Monoclinic PdCo2P2O8 from first principles

The starting structure is that of Fe2NiP2O8 (P21/c), with Fe replaced by Co, and Ni replaced by Pd.

Method
VASP relaxed the atoms and the lattice in PBE+U, with PBE PAW potentials (O, P, Co, Pd), a 520 eV cutoff, Gaussian smearing of 0.05 eV, U = 3.32 eV on Co d and 4×5×2 k-points along the computed cell's own vectors. r2SCAN was run once at that geometry, with no U, from the same starting spins. The spins are collinear and spin–orbit coupling is left out, so no moment has an orbital part. An atom's moment is the part within a sphere round it, so the atoms' moments needn't add up to the cell's. In a test, such moments on V to Ni lay typically 0.2 to 0.4 μB from measured ordered moments. In a test, a search of spin orders like the one below ended with antiparallel spins for three in four known antiferromagnets, and with parallel ones for seven in eight ferromagnets.

Computing times, on virtual CPUs of a shared Intel Xeon server
Method | k-points | Work | Runs | Total CPU time
PBE+U (VASP) | 4×5×2 | 1 cell of 26 atoms, relaxed | 5 | 13 h
r2SCAN (VASP) | 4×5×2 | 1 cell of 26 atoms, fixed geometry | 1 | 2 h
A total includes any relaxation, mostly from another method's geometry, and further runs for band edges, spin states, other properties or references, whose cells and meshes can differ.

The PBE+U formation energy is against the pure elements, each relaxed by the same method but with no U on Co. It includes the fitted corrections of Wang et al. (2021) that the Materials Project uses: −0.687 eV for each O and −1.638 eV for each Co. In a test on known compounds, such values lay typically 0.05 eV per atom from measured enthalpies, and over 0.18 in one case of ten. It doesn't show whether the crystal is stable against other compounds.

Structure
The crystal is monoclinic, P21/c (No. 14), with a = 6.082 Å, b = 4.909 Å, c = 10.458 Å, β = 92.2°. These and the sites are of the conventional cell, and the computed one has 26 atoms.

Element | Site | Position | Spin moment in PBE+U (μB) | Spin moment in r2SCAN (μB)
O | 4e | 0.5292, 0.2036, 0.3369 | 0.14 | 0.14
O | 4e | 0.0706, 0.6833, 0.1839 | 0.08 | 0.09
O | 4e | 0.7577, 0.3372, 0.0390 | 0.12 | 0.12
O | 4e | 0.2623, 0.2493, 0.1119 | 0.11 | 0.11
P | 4e | 0.2559, 0.5634, 0.1019 | 0.01 | 0.01
Co | 4e | 0.2287, 0.0184, 0.2774 | 2.78 | 2.75
Pd | 2b | 1/2, 0, 0 | 1.32 | 1.40

Results
Net spin moment of the 26-atom cell: PBE+U gives 16.00 μB, r2SCAN gives 16.00 μB
Formation energy: PBE+U gives −1.968 eV/atom
Volume: PBE+U gives 12.00 Å³ per atom

In PBE+U the state given has parallel spins, and a gap at the computed k-points. Its spins started with sizes of 4 μB on Co. The crystal was first relaxed from a start with parallel spins, and two other patterns of signs were then tried at that geometry. The first state is the one given. The nearest other had antiparallel spins that cancel, and lay 124 meV per atom of Co above it. An order that wasn't tried may lie lower. The relaxation kept the symmetry of the atoms and their starting spins. Any distortions of under 0.02 Å were then averaged out.